Computed properties of NbCoSi (P-62m)

This crystal was built from TiCoSi (P-62m) by replacing Ti by Nb.

PBEsol: plane-wave DFT (VASP), gave the structure
PET-OMat-S: machine-learned potential, relaxed for itself
rSCAN: meta-GGA DFT (GPAW), at the PBEsol geometry

Computing times, on virtual CPUs of a shared Intel Xeon server
Method | k-points | One run
PBEsol (VASP) | 6×6×8 | not given
rSCAN (GPAW) | 6×6×8 | 3.4 min on 4 CPUs
PET-OMat-S | n/a | under 1 s on 1 CPU
One run is the wall time to compute the 9-atom cell from scratch, at fixed geometry with those k-points, plus any analysis of its bands, orbitals and charges, which differs between methods.

The properties listed below are for a state with no moment on Co. The density of states is a broadened average over interpolated bands, and can be 20% or more from the value at the Fermi level itself.

The crystal is hexagonal (P-62m). Its primitive cell in JSON:
{"lattice_angstrom": [[6.1339, 0.0, 0.0], [-3.067, 5.3121, 0.0], [0.0, 0.0, 3.6176]], "species": ["Si", "Si", "Si", "Nb", "Nb", "Nb", "Co", "Co", "Co"], "fractional": [[0.6667, 0.3333, 0.0], [0.3333, 0.6667, 0.0], [0.0, 0.0, 0.5], [0.5828, 0.5828, 0.5], [0.4172, 0.0, 0.5], [0.0, 0.4172, 0.5], [0.7548, 0.0, 0.0], [0.2452, 0.2452, 0.0], [0.0, 0.7548, 0.0]]}

Property | Method and value
Formation energy (eV/atom) | PBEsol gives −0.706, PET-OMat-S gives −0.624
Volume per atom (Å³) | PBEsol gives 13.10, PET-OMat-S gives 13.57
Bulk modulus (GPa) | PET-OMat-S gives 199
Density of states at E_F (states/eV per atom) | PBEsol gives 0.85, rSCAN gives 0.76

It has no band gap in PBEsol, and the states at the Fermi level are mainly Co d and Nb d.

At 0 K, PET-OMat-S finds no imaginary vibration in a supercell of 72 atoms.